Relaxed structures: Ta2NbN3

In Ta2NbN3, every Nb atom was replaced by Ti, V or Ru. Each began in the structure of Ta2NbN3, and the atoms and the lattice relaxed within its symmetry.

Ta2RuN3 (P-6), held on the lattice of Ta2NbN3, relaxed in PBEsol (Quantum ESPRESSO):
{"group": "P-6", "cell": {"a": 5.184, "c": 2.895}, "sites": [["N", "3j", 0.0575, 0.7134, 0], ["Ru", "1b", 0, 0, 0.5], ["Ta", "1d", "1/3", "2/3", 0.5], ["Ta", "1e", "2/3", "1/3", 0]]}
